Relaxed structures: LuAuGe

In LuAuGe, every Au atom was replaced by Pd or Cd. Each began in the structure of LuAuGe, and the atoms and the lattice relaxed within its symmetry.

LuAuGe (P63mc), relaxed in AM05 (VASP):
{"group": "P6_3mc", "cell": {"a": 4.385, "c": 7.005}, "sites": [["Au", "2b", "1/3", "2/3", 0.6986], ["Ge", "2b", "1/3", "2/3", 0.2883], ["Lu", "2a", 0, 0, 0.4958]]}

LuAuGe (P63mc), relaxed in PW91 (SIESTA):
{"group": "P6_3mc", "cell": {"a": 4.454, "c": 7.17}, "sites": [["Au", "2b", "1/3", "2/3", 0.6966], ["Ge", "2b", "1/3", "2/3", 0.2914], ["Lu", "2a", 0, 0, 0.4947]]}

LuPdGe (P63mc), unstable to distortion according to a learned potential, relaxed in PBE (GPAW):
{"group": "P6_3mc", "cell": {"a": 4.379, "c": 6.955}, "sites": [["Ge", "2b", "1/3", "2/3", 0.2753], ["Lu", "2a", 0, 0, 0.4973], ["Pd", "2b", "1/3", "2/3", 0.7101]]}

LuPdGe (P63mc), unstable to distortion according to a learned potential, relaxed in AM05 (VASP):
{"group": "P6_3mc", "cell": {"a": 4.354, "c": 6.66}, "sites": [["Ge", "2b", "1/3", "2/3", 0.2634], ["Lu", "2a", 0, 0, 0.4959], ["Pd", "2b", "1/3", "2/3", 0.7234]]}

LuPdGe (P63mc), unstable to distortion according to a learned potential, relaxed in r2SCAN (VASP):
{"group": "P6_3mc", "cell": {"a": 4.332, "c": 6.994}, "sites": [["Ge", "2b", "1/3", "2/3", 0.2793], ["Lu", "2a", 0, 0, 0.4988], ["Pd", "2b", "1/3", "2/3", 0.7046]]}

LuPdGe (P63mc), unstable to distortion according to a learned potential, relaxed in PW91 (SIESTA):
{"group": "P6_3mc", "cell": {"a": 4.393, "c": 6.928}, "sites": [["Ge", "2b", "1/3", "2/3", 0.2774], ["Lu", "2a", 0, 0, 0.4967], ["Pd", "2b", "1/3", "2/3", 0.7086]]}

LuCdGe (P63mc), unstable to distortion according to a learned potential, relaxed in PBE (GPAW) (doubtful):
{"group": "P6_3mc", "cell": {"a": 4.726, "c": 6.682}, "sites": [["Cd", "2b", "1/3", "2/3", 0.7349], ["Ge", "2b", "1/3", "2/3", 0.2535], ["Lu", "2a", 0, 0, 0.4943]]}

LuCdGe (P63mc), unstable to distortion according to a learned potential, relaxed in r2SCAN (VASP):
{"group": "P6_3mc", "cell": {"a": 4.67, "c": 6.698}, "sites": [["Cd", "2b", "1/3", "2/3", 0.7371], ["Ge", "2b", "1/3", "2/3", 0.2514], ["Lu", "2a", 0, 0, 0.4942]]}

LuCdGe (P63mc), unstable to distortion according to a learned potential, relaxed in PW91 (SIESTA):
{"group": "P6_3mc", "cell": {"a": 4.74, "c": 6.648}, "sites": [["Cd", "2b", "1/3", "2/3", 0.7346], ["Ge", "2b", "1/3", "2/3", 0.2539], ["Lu", "2a", 0, 0, 0.4942]]}

LuCdGe (P63/mmc), held on the lattice of LuAuGe, relaxed in PBE (GPAW):
{"group": "P6_3/mmc", "cell": {"a": 4.448, "c": 7.17}, "sites": [["Cd", "2c", "1/3", "2/3", 0.25], ["Ge", "2d", "1/3", "2/3", 0.75], ["Lu", "2a", 0, 0, 0]]}

LuCdGe (P63/mmc), held on the lattice of LuAuGe, relaxed in AM05 (VASP):
{"group": "P6_3/mmc", "cell": {"a": 4.385, "c": 7.005}, "sites": [["Cd", "2c", "1/3", "2/3", 0.25], ["Ge", "2d", "1/3", "2/3", 0.75], ["Lu", "2a", 0, 0, 0]]}

LuCdGe (P63/mmc), held on the lattice of LuAuGe, relaxed in r2SCAN (VASP):
{"group": "P6_3/mmc", "cell": {"a": 4.396, "c": 7.173}, "sites": [["Cd", "2c", "1/3", "2/3", 0.25], ["Ge", "2d", "1/3", "2/3", 0.75], ["Lu", "2a", 0, 0, 0]]}

LuCdGe (P63/mmc), held on the lattice of LuAuGe, relaxed in PW91 (SIESTA):
{"group": "P6_3/mmc", "cell": {"a": 4.454, "c": 7.17}, "sites": [["Cd", "2c", "1/3", "2/3", 0.25], ["Ge", "2d", "1/3", "2/3", 0.75], ["Lu", "2a", 0, 0, 0]]}
